Relaxed structures: CoCuGa2

In CoCuGa2, every Co atom was replaced by Ni, Rh or Pt. Each began in the structure of CoCuGa2, and the atoms and the lattice relaxed within its symmetry.

CoCuGa2 (I-4m2), relaxed in r2SCAN (our DFT code):
{"group": "I-4m2", "cell": {"a": 3.528, "c": 7.933}, "sites": [["Co", "2a", 0, 0, 0], ["Cu", "2c", 0, 0.5, 0.25], ["Ga", "2b", 0, 0, 0.5], ["Ga", "2d", 0, 0.5, 0.75]]}

CoCuGa2 (I-4m2), relaxed in LDA (VASP):
{"group": "I-4m2", "cell": {"a": 3.48, "c": 7.849}, "sites": [["Co", "2a", 0, 0, 0], ["Cu", "2c", 0, 0.5, 0.25], ["Ga", "2b", 0, 0, 0.5], ["Ga", "2d", 0, 0.5, 0.75]]}

CoCuGa2 (I-4m2), relaxed in SCAN+rVV10 (VASP):
{"group": "I-4m2", "cell": {"a": 3.506, "c": 7.865}, "sites": [["Co", "2a", 0, 0, 0], ["Cu", "2c", 0, 0.5, 0.25], ["Ga", "2b", 0, 0, 0.5], ["Ga", "2d", 0, 0.5, 0.75]]}

NiCuGa2 (I-4m2), relaxed in PBEsol (our DFT code):
{"group": "I-4m2", "cell": {"a": 3.6, "c": 7.695}, "sites": [["Cu", "2c", 0, 0.5, 0.25], ["Ga", "2b", 0, 0, 0.5], ["Ga", "2d", 0, 0.5, 0.75], ["Ni", "2a", 0, 0, 0]]}

NiCuGa2 (I-4m2), relaxed in LDA (VASP):
{"group": "I-4m2", "cell": {"a": 3.561, "c": 7.616}, "sites": [["Cu", "2c", 0, 0.5, 0.25], ["Ga", "2b", 0, 0, 0.5], ["Ga", "2d", 0, 0.5, 0.75], ["Ni", "2a", 0, 0, 0]]}

NiCuGa2 (I-4m2), relaxed in SCAN+rVV10 (VASP):
{"group": "I-4m2", "cell": {"a": 3.582, "c": 7.641}, "sites": [["Cu", "2c", 0, 0.5, 0.25], ["Ga", "2b", 0, 0, 0.5], ["Ga", "2d", 0, 0.5, 0.75], ["Ni", "2a", 0, 0, 0]]}

NiCuGa2 (I-4m2), relaxed in HSE06 (our DFT code):
{"group": "I-4m2", "cell": {"a": 3.62, "c": 7.789}, "sites": [["Cu", "2c", 0, 0.5, 0.25], ["Ga", "2b", 0, 0, 0.5], ["Ga", "2d", 0, 0.5, 0.75], ["Ni", "2a", 0, 0, 0]]}

RhCuGa2 (I-4m2), relaxed in PBEsol (our DFT code):
{"group": "I-4m2", "cell": {"a": 3.605, "c": 8.186}, "sites": [["Cu", "2c", 0, 0.5, 0.25], ["Ga", "2b", 0, 0, 0.5], ["Ga", "2d", 0, 0.5, 0.75], ["Rh", "2a", 0, 0, 0]]}

RhCuGa2 (I-4m2), relaxed in LDA (VASP):
{"group": "I-4m2", "cell": {"a": 3.575, "c": 8.112}, "sites": [["Cu", "2c", 0, 0.5, 0.25], ["Ga", "2b", 0, 0, 0.5], ["Ga", "2d", 0, 0.5, 0.75], ["Rh", "2a", 0, 0, 0]]}

RhCuGa2 (I-4m2), relaxed in SCAN+rVV10 (VASP):
{"group": "I-4m2", "cell": {"a": 3.598, "c": 8.121}, "sites": [["Cu", "2c", 0, 0.5, 0.25], ["Ga", "2b", 0, 0, 0.5], ["Ga", "2d", 0, 0.5, 0.75], ["Rh", "2a", 0, 0, 0]]}

RhCuGa2 (I-4m2), relaxed in HSE06 (our DFT code):
{"group": "I-4m2", "cell": {"a": 3.617, "c": 8.291}, "sites": [["Cu", "2c", 0, 0.5, 0.25], ["Ga", "2b", 0, 0, 0.5], ["Ga", "2d", 0, 0.5, 0.75], ["Rh", "2a", 0, 0, 0]]}

PtCuGa2 (I-4m2), relaxed in PBEsol (our DFT code):
{"group": "I-4m2", "cell": {"a": 3.765, "c": 7.832}, "sites": [["Cu", "2c", 0, 0.5, 0.25], ["Ga", "2b", 0, 0, 0.5], ["Ga", "2d", 0, 0.5, 0.75], ["Pt", "2a", 0, 0, 0]]}

PtCuGa2 (I-4m2), relaxed in LDA (VASP):
{"group": "I-4m2", "cell": {"a": 3.736, "c": 7.764}, "sites": [["Cu", "2c", 0, 0.5, 0.25], ["Ga", "2b", 0, 0, 0.5], ["Ga", "2d", 0, 0.5, 0.75], ["Pt", "2a", 0, 0, 0]]}

PtCuGa2 (I-4m2), relaxed in SCAN+rVV10 (VASP):
{"group": "I-4m2", "cell": {"a": 3.739, "c": 7.758}, "sites": [["Cu", "2c", 0, 0.5, 0.25], ["Ga", "2b", 0, 0, 0.5], ["Ga", "2d", 0, 0.5, 0.75], ["Pt", "2a", 0, 0, 0]]}

PtCuGa2 (I-4m2), relaxed in HSE06 (our DFT code):
{"group": "I-4m2", "cell": {"a": 3.786, "c": 7.903}, "sites": [["Cu", "2c", 0, 0.5, 0.25], ["Ga", "2b", 0, 0, 0.5], ["Ga", "2d", 0, 0.5, 0.75], ["Pt", "2a", 0, 0, 0]]}

RhCuGa2 (I-4m2), held on the lattice of CoCuGa2, relaxed in r2SCAN (our DFT code):
{"group": "I-4m2", "cell": {"a": 3.528, "c": 7.933}, "sites": [["Cu", "2c", 0, 0.5, 0.25], ["Ga", "2b", 0, 0, 0.5], ["Ga", "2d", 0, 0.5, 0.75], ["Rh", "2a", 0, 0, 0]]}

RhCuGa2 (I-4m2), held on the lattice of CoCuGa2, relaxed in PBEsol (our DFT code):
{"group": "I-4m2", "cell": {"a": 3.518, "c": 7.921}, "sites": [["Cu", "2c", 0, 0.5, 0.25], ["Ga", "2b", 0, 0, 0.5], ["Ga", "2d", 0, 0.5, 0.75], ["Rh", "2a", 0, 0, 0]]}

RhCuGa2 (I-4m2), held on the lattice of CoCuGa2, relaxed in LDA (VASP):
{"group": "I-4m2", "cell": {"a": 3.48, "c": 7.848}, "sites": [["Cu", "2c", 0, 0.5, 0.25], ["Ga", "2b", 0, 0, 0.5], ["Ga", "2d", 0, 0.5, 0.75], ["Rh", "2a", 0, 0, 0]]}

RhCuGa2 (I-4m2), held on the lattice of CoCuGa2, relaxed in SCAN+rVV10 (VASP):
{"group": "I-4m2", "cell": {"a": 3.506, "c": 7.865}, "sites": [["Cu", "2c", 0, 0.5, 0.25], ["Ga", "2b", 0, 0, 0.5], ["Ga", "2d", 0, 0.5, 0.75], ["Rh", "2a", 0, 0, 0]]}

RhCuGa2 (I-4m2), held on the lattice of CoCuGa2, relaxed in HSE06 (our DFT code):
{"group": "I-4m2", "cell": {"a": 3.528, "c": 8.023}, "sites": [["Cu", "2c", 0, 0.5, 0.25], ["Ga", "2b", 0, 0, 0.5], ["Ga", "2d", 0, 0.5, 0.75], ["Rh", "2a", 0, 0, 0]]}
